Relaxed structures: GaAlSb2

In GaAlSb2, one Ga atom in 7 was replaced by Si, Zn or Ge. All runs used one cell of 28 atoms, in which the atoms and the lattice relaxed.

Si substituting for Ga in GaAlSb2 (R3m), 1 in 7, relaxed in PBE (VASP):
{"group": "R3", "cell": {"a": 11.658, "c": 21.597}, "sites": [["Al", "3a", 0, 0, 0.4992], ["Al", "9b", 0.0467, 0.8109, 0.1667], ["Al", "9b", 0.1425, 0.4274, 0.5006], ["Ga", "9b", 0.0504, 0.8123, 0.6658], ["Ga", "9b", 0.1409, 0.4284, 0.0002], ["Sb", "3a", 0, 0, 0.3747], ["Sb", "3a", 0, 0, 0.8771], ["Sb", "9b", 0.0461, 0.8086, 0.5407], ["Sb", "9b", 0.0468, 0.8112, 0.0411], ["Sb", "9b", 0.1422, 0.4283, 0.8752], ["Sb", "9b", 0.1458, 0.4292, 0.3757], ["Si", "3a", 0, 0, 0.0009]]}

Zn substituting for Ga in GaAlSb2 (R3m), 1 in 7, relaxed in PBE (VASP):
{"group": "R3", "cell": {"a": 11.602, "c": 21.641}, "sites": [["Al", "3a", 0, 0, 0.5004], ["Al", "9b", 0.0483, 0.8087, 0.166], ["Al", "9b", 0.1442, 0.4309, 0.4996], ["Ga", "9b", 0.0469, 0.8072, 0.6669], ["Ga", "9b", 0.1443, 0.4272, 0.9996], ["Sb", "3a", 0, 0, 0.3754], ["Sb", "3a", 0, 0, 0.8762], ["Sb", "9b", 0.0469, 0.8125, 0.0418], ["Sb", "9b", 0.0489, 0.81, 0.5426], ["Sb", "9b", 0.1414, 0.4279, 0.3749], ["Sb", "9b", 0.1433, 0.4286, 0.8752], ["Zn", "3a", 0, 0, 0.9984]]}
